Tetragonal Pb4Zr2HfSnO12 from first principles

This crystal was built from Pb2ZrTiO6 (P4mm; itself made from PbTiO3 by substitution) by replacing Ti by Sn, then replacing 50% of the Sn by Hf in an ordered pattern.

Structure relaxed by PBE in the program VASP. Also run on that structure: the hybrid HSE06 (VASP). Relaxed separately: the machine-learned potential SevenNet-0.

Computing times, on virtual CPUs of a shared server
Method | k-points | One run
PBE (VASP) | 4×4×4 | 2.9 min on 4 CPUs
HSE06 (VASP) | 2×2×2 | 6.9 min on 6 CPUs
SevenNet-0 | n/a | under 1 s on 1 CPU
One run is the wall time to compute the 20-atom cell from scratch, at fixed geometry with those k-points, plus any analysis of its bands, orbitals and charges, which differs between methods.

A machine-learned potential finds that this structure, once disturbed, distorts and gains at least 9 meV per atom. Spin-orbit coupling is left out of the properties listed below, though the crystal holds Pb.

Tetragonal, I4mm (No. 107), with a = 5.885 Å, c = 16.923 Å
O 8c (0.251, 0.251, 0.1232), 2a (0, 0, 0.2571), 2a (0, 0, 0.7589), 8c (0.249, 0.249, 0.3729), 2a (0, 0, 0.5059), 2a (0, 0, 0.0054)
Hf 2a (0, 0, 0.3887)
Sn 2a (0, 0, 0.8864)
Zr 2a (0, 0, 0.1387), 2a (0, 0, 0.6394)
Pb 4b (0, 1/2, 0.0304), 4b (0, 1/2, 0.2822)

Hf has 6 O at 1.98 to 2.23 Å; Zr has 6 O at 2.00 to 2.26 Å; Sn has 6 O at 2.01 to 2.16 Å.

Band gap (eV): PBE gives 2.29, HSE06 gives 3.34
Formation energy (eV/atom): PBE gives −2.244, SevenNet-0 gives −2.240
Volume per atom (Å³): PBE gives 14.65, SevenNet-0 gives 14.76
Harmonic-mean electron mass (m_e): PBE gives 0.342
Harmonic-mean hole mass (m_e): PBE gives 0.78

In PBE the gap is indirect; the valence edge is mainly O p; the conduction edge is mainly Pb p.

At 0 K, SevenNet-0 finds it unstable, with imaginary vibration at the zone centre (down to 65i cm⁻¹).